LiNa2CuTe2 (P-6m2)

LiNa2CuTe2 was modelled from LiAg2CuSe2 (P-6m2; itself made from KCuSe by substitution) by replacing Ag by Na, then replacing Se by Te.

Quantum ESPRESSO relaxed the cell in PBEsol, with GBRV 1.5 ultrasoft PBEsol pseudopotentials, cutoffs of 45 Ry for the orbitals and 360 Ry for the density, and Gaussian smearing of 0.02 eV. That geometry also served for the hybrid HSEsol (our DFT code). A copy was also relaxed with the machine-learned potential PET-OMat-S.

Computing times, on virtual CPUs of a shared Intel Xeon (Granite Rapids) server
Method | k-points | One run
PBEsol (Quantum ESPRESSO) | 7×7×3 | not given
r2SCAN+D3(BJ)-ATM (our DFT code) | 7×7×3 | 24 s on 1 CPU
HSEsol (our DFT code) | 4×4×2 | 2 min on 1 CPU
PET-OMat-S | n/a | under 1 s on 1 CPU
One run is the wall time to compute the 6-atom cell from scratch, at fixed geometry with those k-points, plus any analysis of its bands, orbitals and charges, which differs between methods.

A machine-learned potential finds that this structure, once disturbed, distorts and gains at least 26 meV per atom. Spin-orbit coupling is left out of the properties listed below, though the crystal holds Te.

The crystal is hexagonal (P-6m2). Its primitive cell in extended XYZ format, in Å:
6
Lattice="4.4755 0 0 -2.2378 3.8759 0 0 0 8.2107" pbc="T T T"
Li 0 0 4.105
Cu 2.238 1.292 0
Te 0 0 0
Te 2.238 1.292 4.105
Na 0 2.584 6.148
Na 0 2.584 2.062

Property | Method and value
Band gap (eV) | PBEsol gives 0.69, HSEsol gives 1.82
Formation energy (eV/atom) | PBEsol gives −0.669, PET-OMat-S gives −0.717
Volume per atom (Å³) | PBEsol gives 23.74, PET-OMat-S gives 24.65
Bulk modulus (GPa) | PET-OMat-S gives 26
Harmonic-mean electron mass (m_e) | PBEsol gives 0.089

In PBEsol the gap is direct; the valence edge is mainly Te p and Cu d; the conduction edge is mainly Cu s, Te s and Na s.

At 0 K, PBEsol in our DFT code finds no imaginary vibration at the zone centre, though PET-OMat-S finds it unstable, with imaginary vibration in a supercell of 48 atoms (down to 43i cm⁻¹).